Relaxed structures: Pb2SeTe

In Pb2SeTe, one Se atom in 6 (site 2 of 2) was replaced by S, Sb or I. All runs used one cell of 24 atoms, in which the atoms and the lattice relaxed.

Pb2SeTe (P2/m), relaxed in r2SCAN:
{"group": "P2/m", "cell": {"a": 7.774, "b": 4.494, "c": 11.019, "beta": 90.07}, "sites": [["Pb", "1c", 0, 0, 0.5], ["Pb", "1h", 0.5, 0.5, 0.5], ["Pb", "2m", 0.3505, 0, 0.8384], ["Pb", "2n", 0.1839, 0.5, 0.1719], ["Se", "1e", 0.5, 0.5, 0], ["Se", "2m", 0.3334, 0, 0.3396], ["Te", "1a", 0, 0, 0], ["Te", "2n", 0.1668, 0.5, 0.6735]]}

S substituting for Se (site 2 of 2) in Pb2SeTe (P2/m), 1 in 6, relaxed in r2SCAN:
24
Lattice="-7.7596 -4.4801 0.0191 7.7596 -4.4801 -0.0191 -0.027 4.4801 11.0887" pbc="T T T"
Te -0.01 -4.48 0.104
Se -3.898 -2.244 0.076
Se 3.862 -2.236 0.057
Te -0.014 0 0.063
Pb 5.092 -4.48 1.719
Pb 1.407 -6.739 1.822
Pb -2.676 -4.48 1.764
Pb 1.407 -2.222 1.822
Te -1.323 -2.238 3.695
Te 6.436 -2.242 3.676
Se 2.558 -4.48 3.848
S 2.571 0 3.901
Pb -3.963 -2.296 5.45
Pb 3.797 -2.184 5.43
Pb 0.169 0 5.419
Pb 0.081 -4.48 5.466
Se -2.64 0 7.416
Se 5.117 0 7.41
Te 1.255 -2.235 7.527
Te 1.255 2.235 7.527
Pb -1.485 -2.222 9.083
Pb -1.485 2.222 9.083
Pb -5.005 0 9.242
Pb 2.743 0 9.247

S substituting for Se (site 2 of 2) in Pb2SeTe (P2/m), 1 in 6, relaxed in PBEsol:
24
Lattice="-7.6495 -4.4232 0.0045 7.6495 -4.4232 -0.0045 -0.0064 4.4232 10.8445" pbc="T T T"
Se -3.827 -6.628 0.009
Se -3.827 -2.218 0.009
Te -0.005 -4.423 0.057
Pb 4.968 -4.423 1.739
Pb -2.728 -4.423 1.792
Pb 1.429 -6.676 1.89
Pb 1.429 -2.171 1.89
Te -1.278 -6.637 3.54
Te -1.278 -2.21 3.54
Se 2.54 -4.423 3.69
S 2.546 0 3.692
Pb 0 -4.423 5.423
Pb -3.852 -2.255 5.391
Pb 3.798 -2.168 5.386
Pb 0.066 0 5.373
Se -2.55 0 7.112
Se -2.562 -4.423 7.167
Te 1.267 -2.207 7.316
Te 1.267 2.207 7.316
Pb -1.422 -2.187 8.975
Pb -1.422 2.187 8.975
Pb -4.944 0 9.069
Pb 2.671 0 9.109
Te -0.005 -4.423 10.835

S substituting for Se (site 2 of 2) in Pb2SeTe (P2/m), 1 in 6, relaxed in HSE06:
24
Lattice="-7.7492 -4.4694 0.014 7.7492 -4.4694 -0.014 -0.0198 4.4694 11.0692" pbc="T T T"
Se 3.863 -2.232 0.049
Te -0.006 -4.469 0.101
Se -3.886 -2.238 0.063
Te -0.011 0 0.061
Pb 5.09 -4.469 1.723
Pb 1.394 -6.717 1.819
Pb -2.67 -4.469 1.766
Pb 1.394 -2.222 1.819
Te -1.313 -2.234 3.678
Te 6.436 -2.236 3.664
Se 2.558 -4.469 3.837
S 2.571 0 3.907
Pb -3.96 -2.295 5.439
Pb 3.789 -2.175 5.425
Pb 0.171 0 5.417
Pb 0.084 -4.469 5.461
Se -2.627 0 7.409
Se 5.119 0 7.4
Te 1.262 -2.23 7.508
Te 1.262 2.23 7.508
Pb -1.482 -2.217 9.069
Pb -1.482 2.217 9.069
Pb -4.996 0 9.23
Pb 2.741 0 9.238

Sb substituting for Se (site 2 of 2) in Pb2SeTe (P2/m), 1 in 6, relaxed in r2SCAN:
24
Lattice="-7.7776 -4.478 0.0005 7.7776 -4.478 -0.0005 -0.0006 4.478 11.1034" pbc="T T T"
Se -3.877 -2.229 0.025
Se 3.9 -2.249 0.025
Te -0.004 0 0.049
Pb -2.707 -4.478 1.776
Pb 5.05 -4.478 1.781
Pb 1.402 -6.717 1.859
Pb 1.402 -2.239 1.859
Te -1.29 -6.713 3.653
Te -1.29 -2.243 3.653
Se 2.612 -4.478 3.806
Sb 2.611 0 3.771
Pb 3.861 -2.287 5.5
Pb -3.916 -2.191 5.501
Pb 0.024 0 5.509
Pb -0.039 -4.478 5.585
Se -2.556 -4.478 7.358
Te 1.307 -2.243 7.5
Se -2.608 0 7.482
Te 1.307 2.243 7.5
Pb -1.448 -2.242 9.156
Pb -1.448 2.242 9.156
Pb -5.047 0 9.286
Pb 2.718 0 9.313
Te 0.028 0 11.032

Sb substituting for Se (site 2 of 2) in Pb2SeTe (P2/m), 1 in 6, relaxed in PBEsol:
24
Lattice="-7.661 -4.4257 0.0047 7.661 -4.4257 -0.0047 -0.0067 4.4257 10.9374" pbc="T T T"
Se 3.83 -6.634 -0.002
Se 3.83 -2.217 -0.002
Te -0.013 0 0.02
Pb -2.675 -4.426 1.757
Pb 4.966 -4.426 1.764
Pb 1.403 -6.623 1.862
Pb 1.403 -2.228 1.862
Te -1.28 -6.637 3.568
Te -1.28 -2.214 3.568
Se 2.553 -4.426 3.725
Sb 2.55 0 3.719
Pb 0.001 -4.426 5.469
Pb -3.819 -2.192 5.477
Pb 3.842 -2.233 5.472
Pb -0.024 0 5.471
Se -2.544 -4.426 7.215
Se -2.574 0 7.317
Te 1.271 -2.217 7.371
Te 1.271 2.217 7.371
Pb -1.42 -2.215 9.057
Pb -1.42 2.215 9.057
Pb -4.982 0 9.173
Pb 2.693 0 9.161
Te 0.004 0 10.855

Sb substituting for Se (site 2 of 2) in Pb2SeTe (P2/m), 1 in 6, relaxed in HSE06:
24
Lattice="-7.7745 -4.4706 -0.0071 7.7745 -4.4706 0.0071 0.0102 4.4706 11.0426" pbc="T T T"
Se -3.882 -2.228 0.011
Se 3.893 -2.243 0.018
Te -0.008 0 0.044
Pb -2.698 -4.471 1.761
Pb 5.065 -4.471 1.779
Pb 1.408 -6.705 1.859
Pb 1.408 -2.236 1.859
Te -1.29 -6.703 3.626
Te -1.29 -2.238 3.626
Se 2.603 -4.471 3.788
Sb 2.606 0 3.752
Pb -0.005 -4.471 5.534
Pb 3.874 -2.268 5.492
Pb -3.9 -2.202 5.485
Pb 0.021 0 5.492
Se -2.567 -4.471 7.314
Se -2.601 0 7.428
Te 1.307 -2.237 7.453
Te 1.307 2.237 7.453
Pb -1.43 -2.233 9.118
Pb -1.43 2.233 9.118
Pb -5.036 0 9.235
Pb 2.735 0 9.252
Te 0.022 0 10.969

I substituting for Se (site 2 of 2) in Pb2SeTe (P2/m), 1 in 6, relaxed in r2SCAN:
24
Lattice="-7.8202 -4.5798 0.0357 7.8202 -4.5798 -0.0357 -0.0507 4.5798 11.0427" pbc="T T T"
Te -0.005 0 0.038
Pb -2.579 -4.58 1.641
Pb 1.358 -6.684 1.759
Pb 5.041 -4.58 1.797
Pb 1.358 -2.475 1.759
Te -1.32 -6.874 3.614
Te -1.32 -2.285 3.614
Se 2.6 -4.58 3.746
I 2.594 0 3.751
Pb -0.005 -4.58 5.47
Pb 3.953 -2.491 5.622
Pb -3.867 -2.089 5.658
Pb -0.21 0 5.697
Se -2.635 -4.58 7.313
Te 1.275 -2.301 7.429
Se -2.647 0 7.394
Te 1.275 2.301 7.429
Pb 2.772 0 9.141
Pb -1.489 -2.45 9.15
Pb -1.489 2.45 9.15
Pb -5.19 0 9.392
Te -0.042 0 10.919
Se 3.866 -2.282 11.018
Se 3.866 2.282 11.018

I substituting for Se (site 2 of 2) in Pb2SeTe (P2/m), 1 in 6, relaxed in PBEsol:
24
Lattice="-7.7127 -4.5125 0.0346 7.7127 -4.5125 -0.0346 -0.0491 4.5125 10.8745" pbc="T T T"
Te -0.004 0 0.057
Pb -2.549 -4.513 1.623
Pb 1.345 -6.587 1.74
Pb 1.345 -2.438 1.74
Pb 4.964 -4.513 1.765
Te -1.3 -6.772 3.551
Te -1.3 -2.253 3.551
Se 2.56 -4.513 3.688
I 2.553 0 3.696
Pb -0.003 -4.513 5.401
Pb 3.905 -2.435 5.54
Pb -3.807 -2.077 5.574
Pb -0.206 0 5.599
Se -2.602 -4.513 7.151
Te 1.257 -2.263 7.32
Se -2.608 0 7.321
Te 1.257 2.263 7.32
Pb -1.471 -2.403 9.014
Pb 2.746 0 9.018
Pb -1.471 2.403 9.014
Pb -5.116 0 9.234
Te -0.045 0 10.713
Se 3.812 -2.247 10.851
Se 3.812 2.247 10.851

I substituting for Se (site 2 of 2) in Pb2SeTe (P2/m), 1 in 6, relaxed in HSE06:
24
Lattice="-7.8136 -4.5574 0.0252 7.8136 -4.5574 -0.0252 -0.0357 4.5574 11.0463" pbc="T T T"
Te -0.008 0 0.014
Pb -2.575 -4.557 1.643
Pb 1.36 -6.65 1.771
Pb 5.04 -4.557 1.808
Pb 1.36 -2.465 1.771
Te -1.31 -6.839 3.608
Te -1.31 -2.276 3.608
Se 2.598 -4.557 3.728
I 2.596 0 3.758
Pb -0.002 -4.557 5.481
Pb 3.96 -2.472 5.639
Pb -3.854 -2.085 5.664
Pb -0.197 0 5.691
Se -2.623 -4.557 7.322
Te 1.284 -2.288 7.427
Se -2.633 0 7.375
Te 1.284 2.288 7.427
Pb -1.475 -2.432 9.161
Pb 2.777 0 9.153
Pb -1.475 2.432 9.161
Pb -5.18 0 9.384
Te -0.026 0 10.942
Se -3.934 -2.287 11.046
Se 3.879 -2.27 11.021
